Crystal record: CuGaTi2Se6 (P4/mmm)

This crystal was derived from CuGaTi2O6 (P4/mmm; itself made from PbTiO3 by substitution) by replacing O by Se.

Method
PBE: plane-wave DFT, gave the structure
MACE-MPA-0: machine-learned potential, relaxed for itself

Computing times, on virtual CPUs of a shared Intel Xeon (Granite Rapids) server
Method | k-points | One run
PBE | 7×7×4 | 2.4 min on 1 CPU
r2SCAN | 7×7×4 | 89 s on 1 CPU
HSE03 | 4×4×2 | 4.4 min on 2 CPUs
MACE-MPA-0 | n/a | under 1 s on 1 CPU
One run is the wall time to compute the 10-atom cell from scratch, at fixed geometry with those k-points, plus any analysis of its bands, orbitals and charges, which differs between methods.

A machine-learned potential finds that this structure, once disturbed, distorts and gains at least 395 meV per atom. The density of states is a broadened average over interpolated bands, and can be 20% or more from the value at the Fermi level itself.

Structure
The crystal is tetragonal (P4/mmm). Its primitive cell in POSCAR format:
CuGaTi2Se6
1.0
4.974 0 0
0 4.974 0
0 0 9.8544
Se Ti Cu Ga
6 2 1 1
Direct
0 0.5 0.2765
0.5 0 0.2765
0.5 0.5 0
0 0.5 0.7235
0.5 0 0.7235
0.5 0.5 0.5
0.5 0.5 0.2512
0.5 0.5 0.7488
0 0 0.5
0 0 0

Properties
Formation energy (eV/atom): PBE gives −0.240, MACE-MPA-0 gives −0.263
Volume per atom (Å³): PBE gives 24.38, MACE-MPA-0 gives 23.76
Density of states at E_F (states/eV per atom): PBE gives 0.40

It has no band gap in PBE, and the states at the Fermi level are mainly Se p. With 9×9×5 k-points in place of 7×7×4, PBE gives a density of states at E_F of 0.34 states/eV per atom.

Stability
At 0 K, MACE-MPA-0 finds it unstable, with imaginary vibration at the zone centre (down to 108i cm⁻¹).